Relaxed structures: Ga6N5P

In Ga6N5P, every Ga atom was replaced by Al or In. Each began in the structure of Ga6N5P, and the atoms and the lattice relaxed within its symmetry.

Al6N5P (Cm), relaxed in PBEsol (VASP):
{"group": "Cm", "cell": {"a": 11.829, "b": 3.237, "c": 7.676, "beta": 105.43}, "sites": [["Al", "2a", 0.0653, 0.5, 0.1352], ["Al", "2a", 0.1163, 0.5, 0.7266], ["Al", "2a", 0.2211, 0, 0.4515], ["Al", "2a", 0.2572, 0, 0.0774], ["Al", "2a", 0.3905, 0.5, 0.7289], ["Al", "2a", 0.4467, 0.5, 0.3837], ["N", "2a", 0.0253, 0, 0.6391], ["N", "2a", 0.076, 0, 0.2722], ["N", "2a", 0.1744, 0.5, 0.9959], ["N", "2a", 0.2333, 0.5, 0.5842], ["N", "2a", 0.3486, 0, 0.3296], ["P", "2a", 0.3952, 0, 0.9257]]}

In6N5P (Cm), relaxed in PBEsol (VASP):
{"group": "Cm", "cell": {"a": 13.388, "b": 3.632, "c": 8.647, "beta": 105.51}, "sites": [["In", "2a", 0.0625, 0.5, 0.1301], ["In", "2a", 0.1165, 0.5, 0.7267], ["In", "2a", 0.2213, 0, 0.4501], ["In", "2a", 0.262, 0, 0.073], ["In", "2a", 0.3916, 0.5, 0.7379], ["In", "2a", 0.4454, 0.5, 0.3834], ["N", "2a", 0.0243, 0, 0.641], ["N", "2a", 0.0741, 0, 0.2717], ["N", "2a", 0.1747, 0.5, 0.9919], ["N", "2a", 0.2336, 0.5, 0.589], ["N", "2a", 0.3475, 0, 0.3281], ["P", "2a", 0.3965, 0, 0.9271]]}

Al6N5P (Cm), held on the lattice of Ga6N5P, relaxed in PBEsol (VASP):
{"group": "Cm", "cell": {"a": 12.189, "b": 3.29, "c": 7.844, "beta": 105.74}, "sites": [["Al", "2a", 0.0671, 0.5, 0.135], ["Al", "2a", 0.1144, 0.5, 0.7244], ["Al", "2a", 0.221, 0, 0.4504], ["Al", "2a", 0.2591, 0, 0.0756], ["Al", "2a", 0.3892, 0.5, 0.7303], ["Al", "2a", 0.4467, 0.5, 0.3839], ["N", "2a", 0.0227, 0, 0.6394], ["N", "2a", 0.0763, 0, 0.2736], ["N", "2a", 0.1751, 0.5, 0.9966], ["N", "2a", 0.2333, 0.5, 0.5849], ["N", "2a", 0.3479, 0, 0.3286], ["P", "2a", 0.3972, 0, 0.9274]]}
